Na5LiCl4Br2 (C2)

Na5LiCl4Br2 was built from Li3Cl2Br (Immm; itself made from LiCl by substitution) by replacing 83.3% of the Li by Na in an ordered pattern.

Method
The geometry is from PBEsol (VASP, 520 eV cutoff) under symmetry constraints. Single-point runs followed with the hybrid HSE06@PBE (GPAW). Values from the machine-learned potential PET-MAD-S 1.6 follow a separate relaxation.

Computing times, on virtual CPUs of a shared Intel Xeon server
Method | k-points | One run
PBEsol (VASP) | 5×5×4 | not given
r2SCAN+D3(BJ) (VASP) | 5×5×4 | not given
HSE06@PBE (GPAW) | 3×3×2 | 2.1 min on 2 CPUs
PET-MAD-S 1.6 | n/a | under 1 s on 1 CPU
One run is the wall time to compute the 12-atom cell from scratch, at fixed geometry with those k-points, plus any analysis of its bands, orbitals and charges, which differs between methods.

The formation energy's elemental references include the Br2 molecule.

Structure
The crystal is monoclinic, C2 (No. 5), with a = 6.924 Å, b = 11.956 Å, c = 6.919 Å, β = 110.0°. Its sites are Na 2a (0, 0.9992, 0), 2b (0, 0.5002, 1/2), 2a (0, 0.6748, 0), 2b (0, 0.8235, 1/2), 2a (0, 0.3263, 0); Li 2b (0, 0.1792, 1/2); Cl 4c (0.239, 0.3267, 0.741), 4c (0.240, 0.1660, 0.259); Br 4c (0.241, 0.0057, 0.744).

Properties
Band gap (eV): PBEsol gives 4.50, HSE06@PBE gives 5.80
Formation energy (eV/atom): PBEsol gives −1.771, PET-MAD-S 1.6 gives −2.018
Volume per atom (Å³): PBEsol gives 22.43, PET-MAD-S 1.6 gives 22.60
Mean static permittivity: PBEsol gives 11.6

In PBEsol the gap is nearly direct in this ordered cell; the valence edge is mainly Br p; the conduction edge is mainly Na s and Cl s.

Stability
At 0 K, PBEsol finds no imaginary vibration at the zone centre. Its PBEsol energy of mixing from Li3Cl2Br and Na3Cl2Br in the Immm structure is +10 meV/atom.